Relaxed structures: Ge4Si

One point defect at a time was put into Ge4Si: Ge vacancy (site 4 of 4); Si-on-Ge antisite (site 4 of 4). The perfect cell has 30 atoms. Its lattice was held, and the atoms relaxed.

Ge4Si (P-1), relaxed in PBE (GPAW):
{"group": "P-1", "cell": {"a": 4.035, "b": 5.699, "c": 10.667, "alpha": 74.51, "beta": 79.1, "gamma": 90.0}, "sites": [["Ge", "2i", 0.051, 0.1742, 0.8975], ["Ge", "2i", 0.2486, 0.3713, 0.5024], ["Ge", "2i", 0.3493, 0.2141, 0.3019], ["Ge", "2i", 0.4489, 0.5718, 0.1019], ["Si", "2i", 0.1501, 0.0275, 0.7001]]}

A neutral Ge vacancy (site 4 of 4) in Ge4Si (P-1), 30-atom cell, relaxed in PBE (GPAW):
29
Lattice="-1.5507 -4.035 5.4841 1.5507 -8.0701 -5.4841 10.4746 2.0175 0.002" pbc="T T T"
Ge 2.306 -8.111 -4.522
Ge 6.295 -8.06 -3.447
Ge 1.962 -6.062 -3.148
Ge 10.08 -4.112 -2.351
Ge 5.841 -6.059 -2.015
Ge 5.844 -1.998 -2.013
Ge 3.379 -10.095 -1.221
Ge 3.475 -6.053 -1.16
Ge 3.484 -2.017 -1.185
Ge 9.721 -6.282 -1.107
Ge 9.683 -2.045 -0.946
Si 7.427 -10.078 -0.157
Si 7.442 -6.07 -0.184
Si 7.403 -1.972 -0.114
Si 3.091 -8.084 0.166
Si 3.081 -4.016 0.175
Si 3.111 -0.011 0.178
Ge 0.771 -8.096 0.897
Ge 0.763 -3.976 0.999
Ge 6.993 -8.065 1.162
Ge 7.027 -4.029 1.16
Ge 7.257 0.031 1.359
Ge 4.651 -8.073 2.048
Ge 4.661 -4.028 2.029
Ge 0.384 -6.052 2.315
Ge -0.042 -2.017 2.428
Ge 8.522 -3.988 3.157
Ge 4.256 -2.02 3.459
Ge 8.182 -1.808 4.417

A neutral Si-on-Ge antisite (site 4 of 4) in Ge4Si (P-1), 30-atom cell, relaxed in PBE (GPAW):
30
Lattice="-1.5507 -4.035 5.4841 1.5507 -8.0701 -5.4841 10.4746 2.0175 0.002" pbc="T T T"
Ge 2.348 -8.069 -4.53
Ge 6.199 -8.07 -3.443
Ge 1.955 -6.053 -3.137
Si 10.071 -8.069 -2.347
Ge 10.072 -4.041 -2.349
Ge 5.835 -6.053 -2.033
Ge 5.841 -2.014 -2.028
Ge 3.482 -10.087 -1.176
Ge 3.49 -6.049 -1.17
Ge 3.492 -2.018 -1.177
Ge 9.677 -6.088 -0.981
Ge 9.671 -2.019 -0.954
Si 7.383 -6.058 -0.157
Si 7.383 -10.086 -0.148
Si 7.38 -2.012 -0.14
Si 3.1 -8.07 0.154
Si 3.094 -4.032 0.157
Si 3.1 -0.005 0.156
Ge 0.801 -8.075 0.945
Ge 0.796 -4.028 0.962
Ge 6.98 -8.071 1.174
Ge 6.987 -4.041 1.171
Ge 7.013 0.003 1.207
Ge 4.638 -8.067 2.042
Ge 4.641 -4.036 2.035
Ge 0.401 -6.058 2.342
Ge 0.359 -2.014 2.359
Ge 8.52 -4.028 3.138
Ge 4.284 -2.022 3.452
Ge 8.127 -1.983 4.505
